Relaxed structures: CuInO2

In CuInO2, every In atom was replaced by Al, Sc or Au. Each began in the structure of CuInO2, and the atoms and the lattice relaxed within its symmetry.

CuAuO2 (R-3m), held on the lattice of CuInO2, relaxed in PBEsol (VASP):
{"group": "R-3m", "cell": {"a": 3.31, "c": 17.307}, "sites": [["Au", "3b", 0, 0, 0.5], ["Cu", "3a", 0, 0, 0], ["O", "6c", 0, 0, 0.1051]]}
